Crystal record: V5W2 (R-3m)

V5W2 was modelled from Ta5W2 (R-3m) by replacing Ta by V.

Method
r2SCAN: meta-GGA DFT (our DFT code), gave the structure
HSE06: hybrid DFT (our DFT code), relaxed for itself
PBEsol: plane-wave DFT (our DFT code), relaxed for itself
HSE12s+SOC: hybrid DFT (our DFT code), at the r2SCAN geometry

Computing times, on virtual CPUs of a shared Intel Xeon server
Method | k-points | One run
r2SCAN (our DFT code) | 10×10×10 | 95 s on 1 CPU
r2SCAN (VASP) | 10×10×10 | not given
PBEsol (our DFT code) | 10×10×10 | 52 s on 1 CPU
MS-PBEl (VASP) | 10×10×10 | not given
r2SCAN+SOC (our DFT code) | 10×10×10 | 2.5 min on 2 CPUs
HSE12s+SOC (our DFT code) | 8×8×8 | 8.6 min on 16 CPUs
HSE06 (our DFT code) | 8×8×8 | 47 s on 8 CPUs
RPA@r2SCAN (VASP) | n/a | not given
One run is the wall time to compute the 7-atom cell from scratch, at fixed geometry with those k-points, plus any analysis of its bands, orbitals and charges, which differs between methods. The RPA's time for a cell covers about twenty starts of its program, on the primitive cell and several k-meshes, which count as one run.

HSE06 tends to make a metal's bands too wide and its moments too large, so a GGA is often nearer to measurement. HSE12s+SOC tends to make a metal's bands too wide and its moments too large, so a GGA is often nearer to measurement. HSE12s is a refit of the screened hybrid HSE06, with more exact exchange of half the range. The density of states is a broadened average over interpolated bands, and can be 20% or more from the value at the Fermi level itself.

Structure
The crystal is trigonal (R-3m). Its primitive cell in extended XYZ format, in Å:
7
Lattice="4.3205 0 0 -2.1602 -3.7416 0 0 2.4944 -6.0528" pbc="T T T"
V 0 0 0
V 2.16 -1.247 -3.437
V 0 0 -2.616
V 2.16 1.247 -4.301
V 0 -2.494 -1.752
W 2.16 -1.247 -0.895
W 0 0 -5.158

Properties
Method | Formation energy (eV/atom) | Volume per atom (Å³) | Density of states at E_F (states/eV per atom) | Highest phonon at Γ (cm⁻¹)
r2SCAN | −0.050 | 13.98 | 1.20 | n/a
HSE06 | −0.056 | 13.83 | 0.86 | n/a
PBEsol | −0.050 | 13.70 | 1.26 | 285
HSE12s+SOC | n/a | n/a | 0.99 | n/a

It has no band gap in r2SCAN, and the states at the Fermi level are mainly V d. It has none in HSE12s+SOC or HSE06 either.

Stability
At 0 K, PBEsol finds no imaginary vibration at the zone centre. The RPA's numerical error is about 5 meV per atom in a crystal with a clear gap and 15 in one without, or at times three times that, so it doesn't resolve smaller differences. In RPA@r2SCAN (VASP), at the r2SCAN geometry, this crystal's formation energy from the elements is −0.040 eV/atom.